Relaxed structures: AuCuGa2O4

In AuCuGa2O4, every Ga atom was replaced by Al or In. Each began in the structure of AuCuGa2O4, and the atoms and the lattice relaxed within its symmetry.

AuCuGa2O4 (P-6m2), relaxed in r2SCAN (our DFT code):
{"group": "P-6m2", "cell": {"a": 2.986, "c": 11.878}, "sites": [["Au", "1d", "1/3", "2/3", 0.5], ["Cu", "1a", 0, 0, 0], ["Ga", "2i", "2/3", "1/3", 0.2402], ["O", "2g", 0, 0, 0.1556], ["O", "2h", "1/3", "2/3", 0.3236]]}

AuCuGa2O4 (P-6m2), relaxed in LDA+U (Quantum ESPRESSO):
{"group": "P-6m2", "cell": {"a": 2.957, "c": 11.791}, "sites": [["Au", "1d", "1/3", "2/3", 0.5], ["Cu", "1a", 0, 0, 0], ["Ga", "2i", "2/3", "1/3", 0.2408], ["O", "2g", 0, 0, 0.1557], ["O", "2h", "1/3", "2/3", 0.3249]]}

AuCuGa2O4 (P-6m2), relaxed in LAK (VASP):
{"group": "P-6m2", "cell": {"a": 3.039, "c": 12.005}, "sites": [["Au", "1d", "1/3", "2/3", 0.5], ["Cu", "1a", 0, 0, 0], ["Ga", "2i", "2/3", "1/3", 0.2405], ["O", "2g", 0, 0, 0.1569], ["O", "2h", "1/3", "2/3", 0.3228]]}

AuCuAl2O4 (P-6m2), relaxed in r2SCAN (our DFT code):
{"group": "P-6m2", "cell": {"a": 2.875, "c": 11.764}, "sites": [["Al", "2i", "2/3", "1/3", 0.2394], ["Au", "1d", "1/3", "2/3", 0.5], ["Cu", "1a", 0, 0, 0], ["O", "2g", 0, 0, 0.158], ["O", "2h", "1/3", "2/3", 0.3199]]}

AuCuAl2O4 (P-6m2), relaxed in PBEsol (VASP):
{"group": "P-6m2", "cell": {"a": 2.876, "c": 11.735}, "sites": [["Al", "2i", "2/3", "1/3", 0.2399], ["Au", "1d", "1/3", "2/3", 0.5], ["Cu", "1a", 0, 0, 0], ["O", "2g", 0, 0, 0.158], ["O", "2h", "1/3", "2/3", 0.3208]]}

AuCuAl2O4 (P-6m2), relaxed in LDA+U (Quantum ESPRESSO):
{"group": "P-6m2", "cell": {"a": 2.853, "c": 11.669}, "sites": [["Al", "2i", "2/3", "1/3", 0.24], ["Au", "1d", "1/3", "2/3", 0.5], ["Cu", "1a", 0, 0, 0], ["O", "2g", 0, 0, 0.158], ["O", "2h", "1/3", "2/3", 0.321]]}

AuCuAl2O4 (P-6m2), relaxed in LAK (VASP):
{"group": "P-6m2", "cell": {"a": 2.904, "c": 11.899}, "sites": [["Al", "2i", "2/3", "1/3", 0.2394], ["Au", "1d", "1/3", "2/3", 0.5], ["Cu", "1a", 0, 0, 0], ["O", "2g", 0, 0, 0.159], ["O", "2h", "1/3", "2/3", 0.3187]]}

AuCuIn2O4 (P-6m2), relaxed in PBEsol (VASP):
{"group": "P-6m2", "cell": {"a": 3.312, "c": 11.936}, "sites": [["Au", "1d", "1/3", "2/3", 0.5], ["Cu", "1a", 0, 0, 0], ["In", "2i", "2/3", "1/3", 0.2418], ["O", "2g", 0, 0, 0.1528], ["O", "2h", "1/3", "2/3", 0.3294]]}

AuCuIn2O4 (P-6m2), relaxed in LDA+U (Quantum ESPRESSO):
{"group": "P-6m2", "cell": {"a": 3.264, "c": 11.878}, "sites": [["Au", "1d", "1/3", "2/3", 0.5], ["Cu", "1a", 0, 0, 0], ["In", "2i", "2/3", "1/3", 0.2421], ["O", "2g", 0, 0, 0.1533], ["O", "2h", "1/3", "2/3", 0.3296]]}

AuCuIn2O4 (P-6m2), relaxed in LAK (VASP):
{"group": "P-6m2", "cell": {"a": 3.367, "c": 12.097}, "sites": [["Au", "1d", "1/3", "2/3", 0.5], ["Cu", "1a", 0, 0, 0], ["In", "2i", "2/3", "1/3", 0.2414], ["O", "2g", 0, 0, 0.1539], ["O", "2h", "1/3", "2/3", 0.3277]]}

AuCuAl2O4 (P-6m2), held on the lattice of AuCuGa2O4, relaxed in r2SCAN (our DFT code):
{"group": "P-6m2", "cell": {"a": 2.986, "c": 11.878}, "sites": [["Al", "2i", "2/3", "1/3", 0.2396], ["Au", "1d", "1/3", "2/3", 0.5], ["Cu", "1a", 0, 0, 0], ["O", "2g", 0, 0, 0.1592], ["O", "2h", "1/3", "2/3", 0.3187]]}

AuCuAl2O4 (P-6m2), held on the lattice of AuCuGa2O4, relaxed in PBEsol (VASP):
{"group": "P-6m2", "cell": {"a": 2.988, "c": 11.859}, "sites": [["Al", "2i", "2/3", "1/3", 0.2401], ["Au", "1d", "1/3", "2/3", 0.5], ["Cu", "1a", 0, 0, 0], ["O", "2g", 0, 0, 0.1592], ["O", "2h", "1/3", "2/3", 0.3197]]}

AuCuAl2O4 (P-6m2), held on the lattice of AuCuGa2O4, relaxed in LDA+U (Quantum ESPRESSO):
{"group": "P-6m2", "cell": {"a": 2.957, "c": 11.791}, "sites": [["Al", "2i", "2/3", "1/3", 0.2404], ["Au", "1d", "1/3", "2/3", 0.5], ["Cu", "1a", 0, 0, 0], ["O", "2g", 0, 0, 0.1594], ["O", "2h", "1/3", "2/3", 0.3201]]}

AuCuAl2O4 (P-6m2), held on the lattice of AuCuGa2O4, relaxed in LAK (VASP):
{"group": "P-6m2", "cell": {"a": 3.039, "c": 12.007}, "sites": [["Al", "2i", "2/3", "1/3", 0.2394], ["Au", "1d", "1/3", "2/3", 0.5], ["Cu", "1a", 0, 0, 0], ["O", "2g", 0, 0, 0.1604], ["O", "2h", "1/3", "2/3", 0.3171]]}
